Relaxed structures: K2TaNbO6

A uniaxial stress strained K2TaNbO6 along [001]. Positive strain is tensile. The atoms and the rest of the lattice relaxed, so that the only stress is the imposed one.

K2TaNbO6 (P4/mmm), relaxed in PBE:
{"group": "P4/mmm", "cell": {"a": 4.025, "c": 8.051}, "sites": [["K", "2h", 0.5, 0.5, 0.2511], ["Nb", "1b", 0, 0, 0.5], ["O", "2e", 0, 0.5, 0.5], ["O", "2f", 0, 0.5, 0], ["O", "2g", 0, 0, 0.25], ["Ta", "1a", 0, 0, 0]]}

K2TaNbO6 (P4/mmm), -2.4% uniaxial strain along [001], relaxed in PBE:
{"group": "P4/mmm", "cell": {"a": 4.041, "c": 7.858}, "sites": [["K", "2h", 0.5, 0.5, 0.2513], ["Nb", "1b", 0, 0, 0.5], ["O", "2e", 0, 0.5, 0.5], ["O", "2f", 0, 0.5, 0], ["O", "2g", 0, 0, 0.2502], ["Ta", "1a", 0, 0, 0]]}

K2TaNbO6 (P4/mmm), -1.2% uniaxial strain along [001], relaxed in PBE:
{"group": "P4/mmm", "cell": {"a": 4.033, "c": 7.955}, "sites": [["K", "2h", 0.5, 0.5, 0.2512], ["Nb", "1b", 0, 0, 0.5], ["O", "2e", 0, 0.5, 0.5], ["O", "2f", 0, 0.5, 0], ["O", "2g", 0, 0, 0.2501], ["Ta", "1a", 0, 0, 0]]}

K2TaNbO6 (P4/mmm), +1.2% uniaxial strain along [001], relaxed in PBE:
{"group": "P4/mmm", "cell": {"a": 4.018, "c": 8.148}, "sites": [["K", "2h", 0.5, 0.5, 0.251], ["Nb", "1b", 0, 0, 0.5], ["O", "2e", 0, 0.5, 0.5], ["O", "2f", 0, 0.5, 0], ["O", "2g", 0, 0, 0.2499], ["Ta", "1a", 0, 0, 0]]}

K2TaNbO6 (P4/mmm), +2.4% uniaxial strain along [001], relaxed in PBE:
{"group": "P4/mmm", "cell": {"a": 4.011, "c": 8.245}, "sites": [["K", "2h", 0.5, 0.5, 0.2509], ["Nb", "1b", 0, 0, 0.5], ["O", "2e", 0, 0.5, 0.5], ["O", "2f", 0, 0.5, 0], ["O", "2g", 0, 0, 0.2497], ["Ta", "1a", 0, 0, 0]]}

K2TaNbO6 (P4/mmm), +2.4% uniaxial strain along [001], other dimensions held, relaxed in PBE:
{"group": "P4/mmm", "cell": {"a": 4.025, "c": 8.245}, "sites": [["K", "2h", 0.5, 0.5, 0.2509], ["Nb", "1b", 0, 0, 0.5], ["O", "2e", 0, 0.5, 0.5], ["O", "2f", 0, 0.5, 0], ["O", "2g", 0, 0, 0.2497], ["Ta", "1a", 0, 0, 0]]}
